Relaxed structures: Sn3N4

In Sn3N4, one Sn atom in 12 (4-fold site) was replaced by In, Ce or Bi. All runs used one cell of 28 atoms, in which the atoms and the lattice relaxed.

Sn3N4 (Fd-3m), relaxed in PBEsol (VASP):
{"group": "Fd-3m", "origin": 2, "cell": {"a": 9.044}, "sites": [["N", "32e", 0.0089, 0.0089, 0.7411], ["Sn", "8a", 0.125, 0.125, 0.125], ["Sn", "16d", 0, 0, 0.5]]}

In substituting for Sn (4-fold site) in Sn3N4 (Fd-3m), 1 in 12, spin-polarized, relaxed in PBEsol (VASP):
{"group": "P-4m2", "cell": {"a": 6.405, "c": 9.08}, "sites": [["In", "1b", 0.5, 0.5, 0], ["N", "4j", 0, 0.232, 0.1158], ["N", "4j", 0, 0.2663, 0.6322], ["N", "4k", 0.2273, 0.5, 0.8619], ["N", "4k", 0.2678, 0.5, 0.3842], ["Sn", "1d", 0, 0, 0.5], ["Sn", "2g", 0, 0.5, 0.2501], ["Sn", "4j", 0, 0.2514, 0.8735], ["Sn", "4k", 0.2489, 0.5, 0.6249]]}

Bi substituting for Sn (4-fold site) in Sn3N4 (Fd-3m), 1 in 12, spin-polarized, relaxed in PBEsol (VASP):
{"group": "P-4m2", "cell": {"a": 6.446, "c": 9.11}, "sites": [["Bi", "1b", 0.5, 0.5, 0], ["N", "4j", 0, 0.233, 0.1148], ["N", "4j", 0, 0.2666, 0.6316], ["N", "4k", 0.2194, 0.5, 0.8587], ["N", "4k", 0.2697, 0.5, 0.3828], ["Sn", "1d", 0, 0, 0.5], ["Sn", "2g", 0, 0.5, 0.2505], ["Sn", "4j", 0, 0.247, 0.8718], ["Sn", "4k", 0.2474, 0.5, 0.6218]]}
